Relaxed structures: AuAg4Al

Films of AuAg4Al with (010) faces were cut to different thicknesses. Each has the bulk's composition, and bare surfaces. Indices refer to the conventional cell of the ordered crystal (Cmmm). On the tetragonal axes of the simpler crystal in which Al and Au aren't told apart, (010) is of the type {001}. The in-plane lattice was held at the bulk's, and all atoms relaxed.

The (010) surface of AuAg4Al (Cmmm), 6.3 Å film, relaxed in r2SCAN:
6
Lattice="4.0483 0 0 0 3.9214 0 0 0 17.1957" pbc="T T F"
Ag 0 0 6.534
Ag 2.024 1.961 6.556
Al 2.024 0 8.598
Au 0 1.961 8.598
Ag 2.024 1.961 10.64
Ag 0 0 10.661

The (010) surface of AuAg4Al (Cmmm), 6.3 Å film, relaxed in PBEsol:
6
Lattice="4.0256 0 0 0 3.8993 0 0 0 17.1957" pbc="T T F"
Ag 0 0 6.568
Ag 2.013 1.95 6.591
Al 2.013 0 8.598
Au 0 1.95 8.598
Ag 0 0 10.628
Ag 2.013 1.95 10.604

The (010) surface of AuAg4Al (Cmmm), 18.8 Å film, relaxed in r2SCAN:
18
Lattice="4.0483 0 0 0 3.9214 0 0 0 29.7287" pbc="T T F"
Ag 0 0 6.439
Ag 2.024 1.961 6.465
Al 2.024 0 8.459
Au 0 1.961 8.528
Ag 0 0 10.623
Ag 2.024 1.961 10.586
Ag 0 1.961 12.739
Ag 2.024 0 12.786
Au 0 0 14.864
Al 2.024 1.961 14.864
Ag 2.024 0 16.943
Ag 0 1.961 16.99
Ag 0 0 19.106
Ag 2.024 1.961 19.143
Au 0 1.961 21.2
Al 2.024 0 21.269
Ag 0 0 23.29
Ag 2.024 1.961 23.264

The (010) surface of AuAg4Al (Cmmm), 18.8 Å film, relaxed in PBEsol:
18
Lattice="4.0256 0 0 0 3.8993 0 0 0 29.7287" pbc="T T F"
Ag 0 0 6.58
Ag 2.013 1.95 6.612
Al 2.013 0 8.585
Au 0 1.95 8.63
Ag 0 0 10.696
Ag 2.013 1.95 10.655
Ag 2.013 0 12.822
Ag 0 1.95 12.774
Au 0 0 14.864
Al 2.013 1.95 14.864
Ag 2.013 0 16.907
Ag 0 1.95 16.954
Ag 0 0 19.032
Ag 2.013 1.95 19.074
Al 2.013 0 21.144
Au 0 1.95 21.099
Ag 0 0 23.149
Ag 2.013 1.95 23.117
